Trigonal Mg3Si2GeP6 from first principles

Mg3Si2GeP6 was modelled from MgGeN2 (P3m1; itself made from AlN by substitution) by replacing 66.7% of the Ge by Si in an ordered pattern, then replacing N by P.

The geometry is from r2SCAN (VASP, 520 eV cutoff) under symmetry constraints. Values from PBEsol (VASP) and the machine-learned potential MACE-MPA-0 follow a separate relaxation.

Computing times, on virtual CPUs of a shared server
Method | k-points | One run
r2SCAN (VASP) | 5×6×6 | not given
r2SCAN (GPAW) | 5×6×6 | 25 min on 8 CPUs
PBEsol (VASP) | 5×6×6 | not given
LAK (VASP) | 5×6×6 | not given
MACE-MPA-0 | n/a | under 1 s on 1 CPU
One run is the wall time to compute the 12-atom cell from scratch, at fixed geometry with those k-points, plus any analysis of its bands, orbitals and charges, which differs between methods.

The density of states is a broadened average over interpolated bands, and can be 20% or more from the value at the Fermi level itself. The formation energy's elemental references include orthorhombic P.

Property | r2SCAN | PBEsol | MACE-MPA-0
Formation energy (eV/atom) | −0.285 | −0.184 | −0.256
Volume per atom (Å³) | 21.65 | 21.55 | 22.14
Bulk modulus (GPa) | n/a | n/a | 53
Density of states within 0.4 eV of E_F (states/eV per atom) | 0.17 | 0.26 | n/a

It has no band gap in r2SCAN.

At 0 K, MACE-MPA-0 finds no imaginary vibration at the zone centre.

The crystal is trigonal (P31m). Its primitive cell in POSCAR format:
Mg3Si2GeP6
1.0
0 0 6.6112
0 6.7362 0
-5.8337 3.3681 0
P Mg Si Ge
6 3 2 1
Direct
0.8496 0 0
0.869 0.3333 0.3333
0.8496 0.6667 0.6667
0.3855 0.3333 0.6771
0.3855 0.6771 0.9896
0.3855 0.9896 0.3333
0.989 0.3333 0.6714
0.989 0.6714 0.9952
0.989 0.9952 0.3333
0.5274 0 0
0.5274 0.6667 0.6667
0.5335 0.3333 0.3333